CsLiSe2 (P63/mmc)

CsLiSe2 was built from KLiS2 (P63/mmc; itself made from LiO by substitution) by replacing S by Se, then replacing K by Cs.

Method
Structure relaxed by PBEsol in the program VASP. Also run on that structure: the hybrid HSE06@PBE (GPAW) and r2SCAN (VASP). Relaxed separately: the machine-learned potential PET-OMat-S.

Computing times, on virtual CPUs of a shared server
Method | k-points | One run
PBEsol (VASP) | 6×6×3 | not given
r2SCAN (VASP) | 6×6×3 | not given
HSE06@PBE (GPAW) | 3×3×2 | 54 s on 2 CPUs
PET-OMat-S | n/a | under 1 s on 1 CPU
One run is the wall time to compute the 8-atom cell from scratch, at fixed geometry with those k-points, plus any analysis of its bands, orbitals and charges, which differs between methods.

A machine-learned potential finds that this structure, once disturbed, distorts and gains at least 248 meV per atom. The HSE06@PBE k-mesh misses a band edge, which was reached by a step of 0.15 eV along the PBEsol bands. In PBEsol, the conduction edge lies off the points of symmetry and was only roughly located, which at times puts the electron mass 10% or more off.

Structure
The crystal is hexagonal (P63/mmc). Its primitive cell in POSCAR format:
CsLiSe2
1.0
5.3952 0 0
-2.6976 4.6724 0
0 0 9.7184
Li Se Cs
2 4 2
Direct
0 0 0
0 0 0.5
0.3333 0.6667 0.6246
0.6667 0.3333 0.1246
0.6667 0.3333 0.3754
0.3333 0.6667 0.8754
0.3333 0.6667 0.25
0.6667 0.3333 0.75

Properties
Property | Method and value
Band gap (eV) | PBEsol gives 1.03, HSE06@PBE gives 1.95, r2SCAN gives 1.48
Formation energy (eV/atom) | PBEsol gives −0.676, PET-OMat-S gives −0.667
Volume per atom (Å³) | PBEsol gives 30.62, PET-OMat-S gives 33.24
Harmonic-mean electron mass (m_e) | PBEsol gives 0.521
Harmonic-mean hole mass (m_e) | PBEsol gives 0.98

In PBEsol the gap is indirect; the valence edge is mainly Se p; the conduction edge is mainly Se p.

Stability
At 0 K, PET-OMat-S finds it unstable, with imaginary vibration at the zone centre (down to 151i cm⁻¹).